Relaxed structures: Sn2GeSi11

In Sn2GeSi11, one Sn atom in 4 (next to 2 Si and 2 Sn) was replaced by Ga, As or In. All runs used one cell of 28 atoms, in which the atoms and the lattice relaxed.

Sn2GeSi11 (P1), relaxed in r2SCAN:
28
Lattice="0.001 -7.8736 0.0028 8.6506 -1.9695 0.0163 -3.6266 3.934 9.0247" pbc="T T T"
Si 7.428 -7.874 0.376
Si 7.428 -3.938 0.374
Si 6.157 -5.906 0.784
Si 6.156 -1.969 0.782
Si 1.77 -3.937 1.883
Si 1.769 0 1.882
Si 0.446 -5.906 2.058
Si 0.446 -1.969 2.056
Si 5.067 -5.907 2.889
Si 5.066 -1.97 2.887
Si 3.746 -3.939 3.204
Si 3.746 -0.002 3.203
Si -0.575 -5.906 4.19
Si -0.575 -1.97 4.188
Si 6.767 -5.908 4.545
Si 6.766 -1.971 4.544
Si 2.788 -3.939 5.363
Si 2.788 -0.003 5.361
Ge 1.42 -1.971 5.549
Ge 1.42 -5.908 5.55
Si 5.715 -5.908 6.67
Si 5.714 -1.971 6.669
Si 4.441 -3.94 7.067
Si 4.441 -0.003 7.066
Sn 0.697 -1.972 8.035
Sn 0.697 1.965 8.034
Sn -1.132 -3.94 8.463
Sn -1.132 -0.003 8.462

Sn2GeSi11 (P1), relaxed in PBEsol:
28
Lattice="0.0015 -7.814 0.0032 8.6399 -1.9551 0.0194 -3.6191 3.904 9.0156" pbc="T T T"
Si 7.434 -7.815 0.376
Si 7.433 -3.908 0.374
Si 6.162 -5.862 0.793
Si 6.162 -1.955 0.791
Si 1.773 -3.907 1.905
Si 1.772 0 1.904
Si 0.445 -5.861 2.061
Si 0.445 -1.954 2.059
Si 5.067 -5.863 2.885
Si 5.066 -1.956 2.884
Si 3.753 -3.909 3.203
Si 3.752 -0.002 3.202
Si -0.586 -5.862 4.181
Si -0.586 -1.955 4.18
Si 6.751 -5.864 4.546
Si 6.751 -1.957 4.544
Si 2.791 -3.91 5.354
Si 2.79 -0.003 5.352
Ge 1.413 -5.864 5.524
Ge 1.413 -1.957 5.522
Si 5.701 -5.864 6.662
Si 5.7 -1.957 6.66
Si 4.426 -3.911 7.066
Si 4.426 -0.004 7.065
Sn 0.724 -1.957 8.02
Sn 0.723 1.95 8.019
Sn -1.15 -3.911 8.468
Sn -1.15 -0.003 8.466

Ga substituting for Sn (next to 2 Si and 2 Sn) in Sn2GeSi11 (P1), 1 in 4, relaxed in r2SCAN:
28
Lattice="0.0001 -7.7384 0.0001 8.6895 -1.9346 -0.0019 -3.6608 3.8691 9.0017" pbc="T T T"
Si 7.44 -7.741 0.337
Si 7.476 -3.866 0.355
Si 6.165 -5.791 0.756
Si 6.16 -1.948 0.763
Si 1.811 -3.874 1.775
Si 1.777 0.005 1.865
Si 0.437 -5.789 2.026
Si 0.461 -1.95 2.036
Si 5.092 -5.796 2.868
Si 5.091 -1.943 2.879
Si 3.731 -3.871 3.18
Si 3.759 0.002 3.178
Si -0.567 -5.807 4.165
Si -0.566 -1.932 4.164
Si 6.797 -5.804 4.513
Si 6.794 -1.935 4.532
Si 2.811 -0.002 5.333
Si 2.789 -3.868 5.353
Ge 1.411 -5.813 5.549
Ge 1.409 -1.926 5.545
Si 5.739 -5.803 6.632
Si 5.812 -1.936 6.695
Si 4.463 -3.853 7.03
Si 4.468 -0.017 7.034
Sn 0.639 -1.755 8.015
Sn 0.635 1.755 8.018
Sn -1.132 -3.867 8.429
Ga -1.29 -0.002 8.468

Ga substituting for Sn (next to 2 Si and 2 Sn) in Sn2GeSi11 (P1), 1 in 4, relaxed in PBEsol:
28
Lattice="0 -7.7128 0.0003 8.672 -1.9281 -0.0017 -3.6532 3.856 8.9815" pbc="T T T"
Si 7.43 -7.716 0.334
Si 7.474 -3.853 0.352
Si 6.161 -5.769 0.755
Si 6.155 -1.944 0.761
Si 1.809 -3.863 1.789
Si 1.778 0.007 1.872
Si 0.434 -5.77 2.023
Si 0.464 -1.943 2.035
Si 5.087 -5.775 2.858
Si 5.083 -1.938 2.868
Si 3.73 -3.86 3.176
Si 3.761 0.003 3.167
Si -0.577 -5.788 4.153
Si -0.575 -1.925 4.151
Si 6.779 -5.784 4.507
Si 6.773 -1.929 4.524
Si 2.784 -3.856 5.341
Si 2.808 -0.001 5.315
Ge 1.403 -5.795 5.524
Ge 1.402 -1.918 5.519
Si 5.725 -5.784 6.622
Si 5.793 -1.929 6.678
Si 4.449 -3.841 7.016
Si 4.452 -0.016 7.019
Sn 0.644 -1.73 7.994
Sn 0.639 1.73 7.998
Sn -1.122 -3.854 8.415
Ga -1.309 -0.004 8.461

As substituting for Sn (next to 2 Si and 2 Sn) in Sn2GeSi11 (P1), 1 in 4, relaxed in r2SCAN:
28
Lattice="-0.0026 -7.8537 -0.0048 8.5984 -1.9607 0.0123 -3.6053 3.9312 8.9565" pbc="T T T"
Si 7.323 -7.854 0.337
Si 7.376 -3.92 0.362
Si 6.093 -5.863 0.771
Si 6.093 -1.984 0.794
Si 1.78 -3.93 1.75
Si 1.741 0.006 1.885
Si 0.433 -5.878 1.986
Si 0.459 -1.972 2.001
Si 5.03 -5.884 2.871
Si 5.034 -1.962 2.904
Si 3.706 -3.925 3.153
Si 3.726 0.005 3.177
Si -0.543 -5.871 4.135
Si -0.559 -1.979 4.129
Si 6.736 -5.888 4.502
Si 6.774 -1.956 4.519
Si 2.752 -3.904 5.327
Si 2.8 -0.015 5.331
Ge 1.427 -5.908 5.522
Ge 1.396 -1.937 5.508
Si 5.663 -5.883 6.6
Si 5.769 -1.962 6.68
Si 4.434 -3.907 7.005
Si 4.453 -0.011 7.025
Sn 0.62 -1.94 7.982
Sn 0.623 1.95 7.998
Sn -1.172 -3.92 8.404
As -1.099 0.004 8.386

As substituting for Sn (next to 2 Si and 2 Sn) in Sn2GeSi11 (P1), 1 in 4, relaxed in PBEsol:
28
Lattice="-0.0019 -7.8387 -0.0047 8.5763 -1.9576 0.0112 -3.5975 3.9237 8.9306" pbc="T T T"
Si 7.307 -7.84 0.33
Si 7.362 -3.912 0.357
Si 6.087 -5.852 0.77
Si 6.085 -1.981 0.794
Si 1.778 -3.923 1.747
Si 1.732 0.007 1.903
Si 0.43 -5.864 1.978
Si 0.459 -1.971 1.996
Si 5.02 -5.873 2.861
Si 5.022 -1.959 2.896
Si 3.703 -3.918 3.14
Si 3.726 0.006 3.167
Si -0.549 -5.858 4.12
Si -0.572 -1.977 4.111
Si 6.714 -5.88 4.494
Si 6.756 -1.952 4.507
Si 2.745 -3.895 5.305
Si 2.795 -0.018 5.313
Ge 1.425 -5.898 5.495
Ge 1.386 -1.933 5.478
Si 5.636 -5.873 6.58
Si 5.757 -1.959 6.664
Si 4.418 -3.897 6.981
Si 4.437 -0.016 7.006
Sn 0.622 -1.945 7.957
Sn 0.624 1.957 7.973
Sn -1.187 -3.912 8.393
As -1.091 0.004 8.363

In substituting for Sn (next to 2 Si and 2 Sn) in Sn2GeSi11 (P1), 1 in 4, relaxed in r2SCAN:
28
Lattice="-0.0001 -7.7489 0.0002 8.7367 -1.9372 0.0033 -3.6752 3.8742 9.0567" pbc="T T T"
Si 7.52 -7.75 0.365
Si 7.525 -3.873 0.365
Si 6.228 -5.812 0.778
Si 6.223 -1.937 0.771
Si 1.792 -3.876 1.926
Si 1.799 0.002 1.881
Si 0.445 -5.809 2.075
Si 0.452 -1.94 2.076
Si 5.124 -5.807 2.884
Si 5.12 -1.942 2.873
Si 3.775 -3.875 3.222
Si 3.783 0.001 3.201
Si -0.596 -5.823 4.197
Si -0.582 -1.926 4.203
Si 6.826 -5.81 4.543
Si 6.801 -1.94 4.544
Si 2.816 -3.885 5.381
Si 2.812 0.011 5.358
Ge 1.41 -5.81 5.543
Ge 1.431 -1.939 5.555
Si 5.774 -5.811 6.677
Si 5.741 -1.938 6.653
Si 4.466 -3.876 7.082
Si 4.464 0.001 7.07
Sn 0.729 -1.837 8.047
Sn 0.728 1.836 8.039
Sn -1.132 -3.876 8.482
In -1.306 0 8.526

In substituting for Sn (next to 2 Si and 2 Sn) in Sn2GeSi11 (P1), 1 in 4, relaxed in PBEsol:
28
Lattice="0.0011 -7.6997 0.0023 8.7154 -1.9262 0.0101 -3.6602 3.8477 9.0468" pbc="T T T"
Si 7.514 -7.702 0.369
Si 7.526 -3.85 0.37
Si 6.224 -5.773 0.788
Si 6.22 -1.929 0.78
Si 1.804 0.003 1.894
Si 1.794 -3.853 1.953
Si 0.443 -5.775 2.078
Si 0.454 -1.925 2.081
Si 5.122 -5.771 2.884
Si 5.115 -1.932 2.871
Si 3.778 -3.853 3.229
Si 3.786 0 3.198
Si -0.605 -5.789 4.19
Si -0.587 -1.913 4.198
Si 6.806 -5.774 4.55
Si 6.778 -1.931 4.549
Si 2.816 0.011 5.347
Si 2.816 -3.866 5.38
Ge 1.4 -5.778 5.521
Ge 1.428 -1.927 5.534
Si 5.718 -1.928 6.649
Si 5.763 -5.777 6.678
Si 4.45 -3.858 7.086
Si 4.444 0.002 7.072
Sn 0.751 -1.802 8.036
Sn 0.75 1.797 8.026
Sn -1.123 -3.854 8.481
In -1.336 0 8.536
